Relaxed structures: HfMo3Cr2N6

In HfMo3Cr2N6, every Cr atom was replaced by Ti, V or W. Each began in the structure of HfMo3Cr2N6, and the atoms and the lattice relaxed within its symmetry.

HfMo3Cr2N6 (P3m1), unstable to distortion according to a learned potential, relaxed in PBEsol (VASP):
{"group": "P3m1", "cell": {"a": 2.822, "c": 16.456}, "sites": [["Cr", "1a", 0, 0, 0.3412], ["Cr", "1a", 0, 0, 0.6635], ["Hf", "1a", 0, 0, 0.174], ["Mo", "1a", 0, 0, 0.5022], ["Mo", "1a", 0, 0, 0.8237], ["Mo", "1a", 0, 0, 0.9961], ["N", "1b", "1/3", "2/3", 0.2673], ["N", "1b", "1/3", "2/3", 0.5885], ["N", "1b", "1/3", "2/3", 0.909], ["N", "1c", "2/3", "1/3", 0.0808], ["N", "1c", "2/3", "1/3", 0.4166], ["N", "1c", "2/3", "1/3", 0.7371]]}

HfMo3Ti2N6 (P3m1), unstable to distortion according to a learned potential, relaxed in r2SCAN (VASP):
{"group": "P3m1", "cell": {"a": 2.906, "c": 16.757}, "sites": [["Hf", "1a", 0, 0, 0.1698], ["Mo", "1a", 0, 0, 0.5011], ["Mo", "1a", 0, 0, 0.8294], ["Mo", "1a", 0, 0, 0.9973], ["N", "1b", "1/3", "2/3", 0.2593], ["N", "1b", "1/3", "2/3", 0.5863], ["N", "1b", "1/3", "2/3", 0.9133], ["N", "1c", "2/3", "1/3", 0.0821], ["N", "1c", "2/3", "1/3", 0.4148], ["N", "1c", "2/3", "1/3", 0.7433], ["Ti", "1a", 0, 0, 0.3379], ["Ti", "1a", 0, 0, 0.6654]]}

HfMo3Ti2N6 (P3m1), unstable to distortion according to a learned potential, relaxed in PBEsol (VASP):
{"group": "P3m1", "cell": {"a": 2.876, "c": 16.731}, "sites": [["Hf", "1a", 0, 0, 0.1698], ["Mo", "1a", 0, 0, 0.5012], ["Mo", "1a", 0, 0, 0.8293], ["Mo", "1a", 0, 0, 0.9969], ["N", "1b", "1/3", "2/3", 0.2596], ["N", "1b", "1/3", "2/3", 0.5857], ["N", "1b", "1/3", "2/3", 0.9129], ["N", "1c", "2/3", "1/3", 0.08], ["N", "1c", "2/3", "1/3", 0.4167], ["N", "1c", "2/3", "1/3", 0.7446], ["Ti", "1a", 0, 0, 0.3378], ["Ti", "1a", 0, 0, 0.6655]]}

HfMo3V2N6 (P3m1), relaxed in PBEsol (VASP):
{"group": "P3m1", "cell": {"a": 2.832, "c": 16.654}, "sites": [["Hf", "1a", 0, 0, 0.1718], ["Mo", "1a", 0, 0, 0.5021], ["Mo", "1a", 0, 0, 0.8265], ["Mo", "1a", 0, 0, 0.9963], ["N", "1b", "1/3", "2/3", 0.2648], ["N", "1b", "1/3", "2/3", 0.5878], ["N", "1b", "1/3", "2/3", 0.9101], ["N", "1c", "2/3", "1/3", 0.0798], ["N", "1c", "2/3", "1/3", 0.4169], ["N", "1c", "2/3", "1/3", 0.7399], ["V", "1a", 0, 0, 0.3396], ["V", "1a", 0, 0, 0.6643]]}

HfMo3W2N6 (P3m1), unstable to distortion according to a learned potential, relaxed in PBEsol (VASP):
{"group": "P3m1", "cell": {"a": 2.86, "c": 17.147}, "sites": [["Hf", "1a", 0, 0, 0.1655], ["Mo", "1a", 0, 0, 0.5022], ["Mo", "1a", 0, 0, 0.8325], ["Mo", "1a", 0, 0, 0.996], ["N", "1b", "1/3", "2/3", 0.2551], ["N", "1b", "1/3", "2/3", 0.5855], ["N", "1b", "1/3", "2/3", 0.913], ["N", "1c", "2/3", "1/3", 0.0774], ["N", "1c", "2/3", "1/3", 0.4199], ["N", "1c", "2/3", "1/3", 0.7486], ["W", "1a", 0, 0, 0.3371], ["W", "1a", 0, 0, 0.6673]]}

HfMo3W2N6 (P3m1), held on the lattice of HfMo3Cr2N6, relaxed in r2SCAN (VASP):
{"group": "P3m1", "cell": {"a": 2.851, "c": 16.498}, "sites": [["Hf", "1a", 0, 0, 0.1655], ["Mo", "1a", 0, 0, 0.5019], ["Mo", "1a", 0, 0, 0.8328], ["Mo", "1a", 0, 0, 0.9961], ["N", "1b", "1/3", "2/3", 0.2534], ["N", "1b", "1/3", "2/3", 0.5851], ["N", "1b", "1/3", "2/3", 0.9138], ["N", "1c", "2/3", "1/3", 0.079], ["N", "1c", "2/3", "1/3", 0.4193], ["N", "1c", "2/3", "1/3", 0.749], ["W", "1a", 0, 0, 0.3368], ["W", "1a", 0, 0, 0.6672]]}

HfMo3W2N6 (P3m1), held on the lattice of HfMo3Cr2N6, relaxed in PBEsol (VASP):
{"group": "P3m1", "cell": {"a": 2.822, "c": 16.456}, "sites": [["Hf", "1a", 0, 0, 0.1654], ["Mo", "1a", 0, 0, 0.502], ["Mo", "1a", 0, 0, 0.8327], ["Mo", "1a", 0, 0, 0.9959], ["N", "1b", "1/3", "2/3", 0.2542], ["N", "1b", "1/3", "2/3", 0.5849], ["N", "1b", "1/3", "2/3", 0.9136], ["N", "1c", "2/3", "1/3", 0.0779], ["N", "1c", "2/3", "1/3", 0.4198], ["N", "1c", "2/3", "1/3", 0.7493], ["W", "1a", 0, 0, 0.337], ["W", "1a", 0, 0, 0.6672]]}
